Sc4In3N7 (I4mm)

The starting structure is that of ScN (Fm-3m), with 3/7 of the Sc replaced by In in one ordered arrangement.

We optimised the atoms and lattice with plane-wave HSE06 in VASP, keeping the symmetry. For comparison we relaxed it with r2SCAN (VASP) and the machine-learned potential PET-OMat-S+D3(BJ).

Computing times, on virtual CPUs of a shared Intel Xeon server
Method | k-points | One run
HSE06 (VASP) | 4×4×4 | 44 min on 16 CPUs
r2SCAN (VASP) | 8×8×8 | 3.5 min on 4 CPUs
MN15-L (VASP) | 8×8×8 | 19 min on 6 CPUs
TPSS (VASP) | 8×8×8 | 19 min on 2 CPUs
PET-OMat-S+D3(BJ) | n/a | under 1 s on 1 CPU
One run is the wall time to compute the 14-atom cell from scratch, at fixed geometry with those k-points, plus any analysis of its bands, orbitals and charges, which differs between methods. Semilocal runs correct the energies, forces and stresses of HSE06 (VASP) for a coarse k-mesh, and a single run's time leaves them out.

The HSE06 k-mesh is coarse, which can put its gap about 0.1 eV off.

data_Sc4In3N7
_symmetry_space_group_name_H-M 'I4mm'
_symmetry_Int_Tables_number 107
_cell_length_a 3.223
_cell_length_b 3.223
_cell_length_c 32.037
_cell_angle_alpha 90
_cell_angle_beta 90
_cell_angle_gamma 90
loop_
_atom_site_label
_atom_site_fract_x
_atom_site_fract_y
_atom_site_fract_z
N1 0 0 0.0689
N2 0 0 0.6418
N3 0 0 0.2136
N4 0 0 0.7853
N5 0 0 0.3588
N6 0 0 0.9314
N7 0 0 0.5002
Sc1 0 0 0.0002
Sc2 0 0 0.5702
Sc3 0 0 0.7135
Sc4 0 0 0.4303
In1 0 0 0.1415
In2 0 0 0.2858
In3 0 0 0.8586

Property | HSE06 | r2SCAN | PET-OMat-S+D3(BJ)
Band gap (eV) | 1.29 | 0.67 | n/a
Formation energy (eV/atom) | −1.086 | −1.213 | −1.131
Volume per atom (Å³) | 11.88 | 12.01 | 11.89
Bulk modulus (GPa) | n/a | n/a | 187
Harmonic-mean electron mass (m_e) | n/a | 0.308 | n/a

In HSE06 the gap is indirect; the valence edge is mainly N p; the conduction edge is mainly Sc d. PBEsol in the program VASP disagrees on the band gap, giving 0.17 eV. Local-orbital vdW-DF-C09 in the program SIESTA disagrees on the band gap, giving 0.26 eV.

At 0 K, PET-OMat-S+D3(BJ) finds no imaginary vibration in a supercell of 56 atoms. In HSE06 another ordering, of space group I4/mmm, lies 13 meV/atom lower.